Relaxed structures: Co3Pd

Films of Co3Pd with (100) faces were cut to different thicknesses. Each has the bulk's composition, and bare surfaces. Indices refer to the conventional cell of the ordered crystal (Imm2). On the hexagonal axes of the simpler crystal in which Co and Pd aren't told apart, (100) is of the type {11-20}. The in-plane lattice was held at the bulk's, and all atoms relaxed.

The (100) surface of Co3Pd (Imm2), 3.9 Å film, spin-polarized, relaxed in PBEsol (VASP):
12
Lattice="8.1969 0 0 0 4.3995 0 0 0 15.568" pbc="T T F"
Pd 0 0.792 6.372
Co 4.098 0.569 6.647
Co 2.029 3.748 6.674
Co 6.168 3.748 6.674
Co 1.992 1.478 7.784
Co 6.205 1.478 7.784
Pd 4.098 2.766 7.784
Co 0 2.959 7.784
Co 4.098 0.569 8.921
Co 2.029 3.748 8.894
Co 6.168 3.748 8.894
Pd 0 0.792 9.196

The (100) surface of Co3Pd (Imm2), 5.1 Å film, spin-polarized, relaxed in PBEsol (VASP):
16
Lattice="8.1969 0 0 0 4.3995 0 0 0 16.852" pbc="T T F"
Pd 0 0.777 6.323
Co 4.098 0.658 6.74
Co 1.982 3.722 6.759
Co 6.215 3.722 6.759
Co 2.051 1.467 7.736
Co 6.146 1.467 7.736
Co 0 2.902 7.717
Pd 4.098 2.883 7.782
Pd 0 0.683 9.07
Co 4.098 0.702 9.135
Co 2.048 3.667 9.116
Co 6.149 3.667 9.116
Co 2.117 1.522 10.093
Co 6.08 1.522 10.093
Co 0 2.858 10.112
Pd 4.098 2.977 10.529

The (100) surface of Co3Pd (Imm2), 6.4 Å film, spin-polarized, relaxed in PBEsol (VASP):
20
Lattice="8.1969 0 0 0 4.3995 0 0 0 18.136" pbc="T T F"
Pd 0 0.874 6.356
Co 4.098 0.661 6.667
Co 1.928 3.697 6.734
Co 6.269 3.697 6.734
Pd 4.098 2.893 7.685
Co 2.088 1.434 7.785
Co 6.109 1.434 7.785
Co 0 2.947 7.807
Co 4.098 0.712 9.068
Pd 0 0.753 9.068
Co 2.039 3.63 9.068
Co 6.157 3.63 9.068
Co 0 2.947 10.329
Co 2.088 1.434 10.351
Co 6.109 1.434 10.351
Pd 4.098 2.893 10.451
Co 1.928 3.697 11.402
Co 6.269 3.697 11.402
Co 4.098 0.661 11.469
Pd 0 0.874 11.78

The (100) surface of Co3Pd (Imm2), 7.7 Å film, spin-polarized, relaxed in PBEsol (VASP):
24
Lattice="8.1969 0 0 0 4.3995 0 0 0 19.42" pbc="T T F"
Pd 0 0.862 6.315
Co 4.098 0.688 6.681
Co 1.929 3.704 6.771
Co 6.268 3.704 6.771
Pd 4.098 2.918 7.728
Co 2.098 1.439 7.766
Co 6.099 1.439 7.766
Co 0 2.924 7.79
Pd 0 0.736 8.991
Co 4.098 0.724 9.084
Co 2.017 3.63 9.118
Co 6.18 3.63 9.118
Co 2.082 1.431 10.302
Co 6.115 1.431 10.302
Co 0 2.924 10.336
Pd 4.098 2.935 10.429
Co 4.098 0.724 11.63
Pd 0 0.719 11.692
Co 2 3.638 11.654
Co 6.196 3.638 11.654
Co 2.169 1.504 12.649
Co 6.027 1.504 12.649
Co 0 2.888 12.739
Pd 4.098 3.062 13.105
